Relaxed structures: Bi3SbSeTe5

In Bi3SbSeTe5, every Bi atom was replaced by Ga, As or In. Each began in the structure of Bi3SbSeTe5, and the atoms and the lattice relaxed within its symmetry.

Bi3SbSeTe5 (Cm), relaxed in PBE (VASP):
{"group": "Cm", "cell": {"a": 21.444, "b": 4.38, "c": 7.577, "beta": 97.36}, "sites": [["Bi", "2a", 0.0962, 0.5, 0.2076], ["Bi", "2a", 0.4013, 0, 0.7991], ["Bi", "2a", 0.4074, 0.5, 0.299], ["Sb", "2a", 0.1006, 0, 0.6928], ["Se", "2a", 0.1666, 0, 0.4041], ["Te", "2a", 0.0027, 0.5, 0.5051], ["Te", "2a", 0.0036, 0, 0.9993], ["Te", "2a", 0.1782, 0.5, 0.8869], ["Te", "2a", 0.3214, 0.5, 0.5995], ["Te", "2a", 0.3221, 0, 0.1067]]}

As3SbSeTe5 (Cm), relaxed in PBE (VASP):
{"group": "Cm", "cell": {"a": 20.656, "b": 4.11, "c": 7.12, "beta": 96.13}, "sites": [["As", "2a", 0.0905, 0.5, 0.1968], ["As", "2a", 0.4046, 0, 0.8023], ["As", "2a", 0.41, 0.5, 0.2985], ["Sb", "2a", 0.0973, 0, 0.6881], ["Se", "2a", 0.1615, 0, 0.3681], ["Te", "2a", 0.0003, 0, 0.0095], ["Te", "2a", 0.1786, 0.5, 0.9118], ["Te", "2a", 0.3298, 0.5, 0.615], ["Te", "2a", 0.3306, 0, 0.1152], ["Te", "2a", 0.4967, 0, 0.4946]]}

In3SbSeTe5 (Cm), relaxed in PBE (VASP):
{"group": "Cm", "cell": {"a": 20.907, "b": 4.268, "c": 7.356, "beta": 96.29}, "sites": [["In", "2a", 0.0939, 0.5, 0.198], ["In", "2a", 0.0984, 0, 0.7071], ["In", "2a", 0.4018, 0, 0.7919], ["Sb", "2a", 0.4056, 0.5, 0.311], ["Se", "2a", 0.3369, 0.5, 0.6063], ["Te", "2a", 0.0004, 0.5, 0.5063], ["Te", "2a", 0.1674, 0, 0.3889], ["Te", "2a", 0.1721, 0.5, 0.895], ["Te", "2a", 0.3244, 0, 0.109], ["Te", "2a", 0.4992, 0.5, 0.9865]]}

In3SbSeTe5 (Cm), held on the lattice of Bi3SbSeTe5, relaxed in PBE (VASP):
{"group": "Cm", "cell": {"a": 21.457, "b": 4.377, "c": 7.577, "beta": 97.31}, "sites": [["In", "2a", 0.1126, 0.5, 0.2433], ["In", "2a", 0.3999, 0.5, 0.3094], ["In", "2a", 0.4065, 0, 0.8223], ["Sb", "2a", 0.0843, 0, 0.6911], ["Se", "2a", 0.1696, 0, 0.3988], ["Te", "2a", 0.003, 0.5, 0.44], ["Te", "2a", 0.159, 0.5, 0.896], ["Te", "2a", 0.3323, 0, 0.1147], ["Te", "2a", 0.3366, 0.5, 0.6179], ["Te", "2a", 0.4963, 0.5, 0.9666]]}
